Computed properties of Pb3SnSe3Te (Amm2)

The starting structure is that of PbSe (Fm-3m), with 1/4 of the Pb replaced by Sn and 1/4 of the Se replaced by Te in one ordered arrangement.

How was it computed?
Structure relaxed by r2SCAN in the program VASP. Also run on that structure: the hybrid HSE06 (VASP). Relaxed separately: PBEsol (VASP).

Computing times, on virtual CPUs of a shared Intel Xeon server
Method | k-points | One run
r2SCAN (VASP) | 6×4×4 | 5.2 min on 1 CPU
PBEsol (VASP) | 6×4×4 | 2.6 min on 1 CPU
SCAN (VASP) | 6×4×4 | 4 min on 1 CPU
TASK (VASP) | 6×4×4 | 4.4 min on 1 CPU
CAM-B3LYP (VASP) | 3×2×2 | 2.1 min on 6 CPUs
HSE06 (VASP) | 3×2×2 | 1.9 min on 6 CPUs
One run is the wall time to compute the 8-atom cell from scratch, at fixed geometry with those k-points, plus any analysis of its bands, orbitals and charges, which differs between methods.

Spin-orbit coupling is left out of the properties listed below, though the crystal holds Pb and Te. Optical values are for the mean permittivity over polarisations, from direct transitions, broadened by 0.1 eV or more, and lack excitons, local fields and phonons. They have a k-mesh of their own (10×6×6), which can leave them a few per cent off. For HSE06 they come from the transitions of r2SCAN, all moved by the difference between the direct gaps, which can jump by a few tenths of an eV where that gap changes its k-point or its bands. The onset of absorption is not the band gap. In tests on known crystals, it was typically 23% too low in PBEsol and 8% too low in r2SCAN, but 9% too high with the hybrid HSE06. A review of the runs doubts the refractive index at 589 nm, reflectance at 589 nm and onset of strong absorption (10 per μm) from CAM-B3LYP (VASP), as the step to a band edge, which was taken from another method's bands, may not hold here. A review of the runs doubts the band gap from CAM-B3LYP (VASP), as the run may have ended in a false, metastable or unconverged electronic or spin state.

Where are the atoms?
The crystal is orthorhombic, Amm2 (No. 38), with a = 4.404 Å, b = 12.477 Å, c = 8.810 Å. Its sites are Se 2a (0, 0, 0.756), 4e (1/2, 0.2528, 0.499); Sn 2b (1/2, 0, 0.989); Te 2a (0, 0, 0.245); Pb 4d (0, 0.2554, 0.252), 2b (1/2, 0, 0.510). Sn has 4 Se at 3.01 to 3.09 and 2 Te at 3.15 Å.

What does the calculation predict?
Property | r2SCAN | HSE06 | PBEsol
Band gap (eV) | 0.07 | 0.19 | 0.00
Formation energy (eV/atom) | −0.559 | n/a | −0.465
Volume per atom (Å³) | 30.25 | n/a | 29.07
Onset of strong absorption (10 per μm), in eV | 1.33 | 1.43 | n/a
Reflectance at 589 nm (%) | 56.9 | 55.0 | 64.6
Refractive index at 589 nm | 5.82 | 5.88 | 5.60

The r2SCAN gap is so narrow that the bands may be crossed or inverted. The hybrid CAM-B3LYP in the program VASP disagrees on the onset of strong absorption (10 per μm), giving 3.30 eV. TASK in the program VASP disagrees on the band gap, giving 0.67 eV.

What is known of its stability?
The polar vibrations of monochalcogenides of Ge, Sn or Pb are sensitive to the pseudopotential, the basis and, with a narrow gap or none, the k-mesh. Under one functional, two programs can differ on them by tens of cm⁻¹, and even on whether the cell is stable, so a difference between methods needn't come from the functional. At 0 K, PBEsol finds a vibration that is very soft or unstable.